Relaxed structures: Hf3Pd2Al3

In Hf3Pd2Al3, a fraction x of the Hf atoms was replaced by Nb. Every composition used one cell of 16 atoms with 6 of these sites, and the atoms and the lattice relaxed.

Hf3Pd2Al3 (P-62m), relaxed in PBEsol:
{"group": "P-62m", "cell": {"a": 7.111, "c": 3.281}, "sites": [["Al", "3g", 0, 0.7689, 0.5], ["Hf", "3f", 0, 0.403, 0], ["Pd", "2d", "1/3", "2/3", 0.5]]}

Hf3Pd2Al3 (P-62m), relaxed in HSE06:
{"group": "P-62m", "cell": {"a": 7.121, "c": 3.344}, "sites": [["Al", "3g", 0, 0.7695, 0.5], ["Hf", "3f", 0, 0.4056, 0], ["Pd", "2d", "1/3", "2/3", 0.5]]}

Hf3Pd2Al3 (P-62m), relaxed in HSE12s:
{"group": "P-62m", "cell": {"a": 7.118, "c": 3.347}, "sites": [["Al", "3g", 0, 0.7695, 0.5], ["Hf", "3f", 0, 0.4055, 0], ["Pd", "2d", "1/3", "2/3", 0.5]]}

Hf5NbPd4Al6 (Amm2), unstable to distortion according to a learned potential, relaxed in PBEsol:
{"group": "Amm2", "cell": {"a": 6.429, "b": 12.368, "c": 7.127}, "sites": [["Al", "4c", 0.2377, 0, 0.762], ["Al", "8f", 0.2438, 0.1139, 0.1182], ["Hf", "2b", 0.5, 0, 0.3986], ["Hf", "4d", 0, 0.2021, 0.799], ["Hf", "4e", 0.5, 0.1994, 0.804], ["Nb", "2a", 0, 0, 0.3868], ["Pd", "8f", 0.2484, 0.1674, 0.503]]}

Hf5NbPd4Al6 (Amm2), unstable to distortion according to a learned potential, relaxed in HSE06:
{"group": "Amm2", "cell": {"a": 6.521, "b": 12.416, "c": 7.131}, "sites": [["Al", "4c", 0.2336, 0, 0.761], ["Al", "8f", 0.2418, 0.1128, 0.1184], ["Hf", "2b", 0.5, 0, 0.3997], ["Hf", "4d", 0, 0.2034, 0.7975], ["Hf", "4e", 0.5, 0.1999, 0.8043], ["Nb", "2a", 0, 0, 0.3871], ["Pd", "8f", 0.2486, 0.1682, 0.5035]]}

Hf5NbPd4Al6 (Amm2), unstable to distortion according to a learned potential, relaxed in HSE12s:
{"group": "Amm2", "cell": {"a": 6.527, "b": 12.409, "c": 7.124}, "sites": [["Al", "4c", 0.2334, 0, 0.239], ["Al", "8f", 0.2409, 0.1127, 0.8816], ["Hf", "2b", 0.5, 0, 0.6002], ["Hf", "4d", 0, 0.2036, 0.2028], ["Hf", "4e", 0.5, 0.1997, 0.1958], ["Nb", "2a", 0, 0, 0.6118], ["Pd", "8f", 0.249, 0.1682, 0.4966]]}

Hf3Nb3Pd4Al6 (Amm2), relaxed in PBEsol:
{"group": "Amm2", "cell": {"a": 5.993, "b": 12.593, "c": 7.293}, "sites": [["Al", "4c", 0.256, 0, 0.2324], ["Al", "8f", 0.2544, 0.1166, 0.8839], ["Hf", "2b", 0.5, 0, 0.6024], ["Hf", "4d", 0, 0.197, 0.2003], ["Nb", "2a", 0, 0, 0.62], ["Nb", "4e", 0.5, 0.1934, 0.1891], ["Pd", "8f", 0.2522, 0.1665, 0.4996]]}

Hf3Nb3Pd4Al6 (Amm2), relaxed in HSE06:
{"group": "Amm2", "cell": {"a": 6.009, "b": 12.661, "c": 7.341}, "sites": [["Al", "4c", 0.2559, 0, 0.7691], ["Al", "8f", 0.2545, 0.1158, 0.1154], ["Hf", "2b", 0.5, 0, 0.3991], ["Hf", "4d", 0, 0.1969, 0.7985], ["Nb", "2a", 0, 0, 0.3792], ["Nb", "4e", 0.5, 0.1934, 0.8117], ["Pd", "8f", 0.2525, 0.1668, 0.5004]]}

Hf3Nb3Pd4Al6 (Amm2), relaxed in HSE12s:
{"group": "Amm2", "cell": {"a": 6.011, "b": 12.648, "c": 7.337}, "sites": [["Al", "4c", 0.2568, 0, 0.2306], ["Al", "8f", 0.2547, 0.1157, 0.8848], ["Hf", "2b", 0.5, 0, 0.6005], ["Hf", "4d", 0, 0.1974, 0.2016], ["Nb", "2a", 0, 0, 0.6201], ["Nb", "4e", 0.5, 0.1939, 0.1889], ["Pd", "8f", 0.2525, 0.1667, 0.4995]]}

HfNb5Pd4Al6 (Amm2), relaxed in PBEsol:
{"group": "Amm2", "cell": {"a": 5.898, "b": 12.557, "c": 7.245}, "sites": [["Al", "4c", 0.246, 0, 0.2326], ["Al", "8f", 0.2468, 0.1198, 0.8839], ["Hf", "2b", 0.5, 0, 0.6053], ["Nb", "2a", 0, 0, 0.6202], ["Nb", "4d", 0, 0.1915, 0.1941], ["Nb", "4e", 0.5, 0.1908, 0.191], ["Pd", "8f", 0.2464, 0.1673, 0.5009]]}

HfNb5Pd4Al6 (Amm2), relaxed in HSE06:
{"group": "Amm2", "cell": {"a": 5.93, "b": 12.587, "c": 7.264}, "sites": [["Al", "4c", 0.2459, 0, 0.2311], ["Al", "8f", 0.2457, 0.1194, 0.885], ["Hf", "2b", 0.5, 0, 0.6057], ["Nb", "2a", 0, 0, 0.6197], ["Nb", "4d", 0, 0.1922, 0.1946], ["Nb", "4e", 0.5, 0.1909, 0.1906], ["Pd", "8f", 0.2467, 0.167, 0.5005]]}

HfNb5Pd4Al6 (Amm2), relaxed in HSE12s:
{"group": "Amm2", "cell": {"a": 5.926, "b": 12.564, "c": 7.263}, "sites": [["Al", "4c", 0.2459, 0, 0.2305], ["Al", "8f", 0.2453, 0.1194, 0.8854], ["Hf", "2b", 0.5, 0, 0.6052], ["Nb", "2a", 0, 0, 0.6191], ["Nb", "4d", 0, 0.1929, 0.1952], ["Nb", "4e", 0.5, 0.1917, 0.1911], ["Pd", "8f", 0.2467, 0.1668, 0.5002]]}

Nb3Pd2Al3 (P-62m), relaxed in r2SCAN:
{"group": "P-62m", "cell": {"a": 7.379, "c": 2.861}, "sites": [["Al", "3g", 0, 0.2386, 0.5], ["Nb", "3f", 0, 0.6244, 0], ["Pd", "2d", "1/3", "2/3", 0.5]]}

Nb3Pd2Al3 (P-62m), relaxed in PBEsol:
{"group": "P-62m", "cell": {"a": 7.326, "c": 2.852}, "sites": [["Al", "3g", 0, 0.2387, 0.5], ["Nb", "3f", 0, 0.6232, 0], ["Pd", "2d", "1/3", "2/3", 0.5]]}

Nb3Pd2Al3 (P-62m), relaxed in HSE06:
{"group": "P-62m", "cell": {"a": 7.384, "c": 2.835}, "sites": [["Al", "3g", 0, 0.763, 0.5], ["Nb", "3f", 0, 0.3739, 0], ["Pd", "2d", "1/3", "2/3", 0.5]]}

Nb3Pd2Al3 (P-62m), relaxed in HSE12s:
{"group": "P-62m", "cell": {"a": 7.379, "c": 2.831}, "sites": [["Al", "3g", 0, 0.7636, 0.5], ["Nb", "3f", 0, 0.3746, 0], ["Pd", "2d", "1/3", "2/3", 0.5]]}
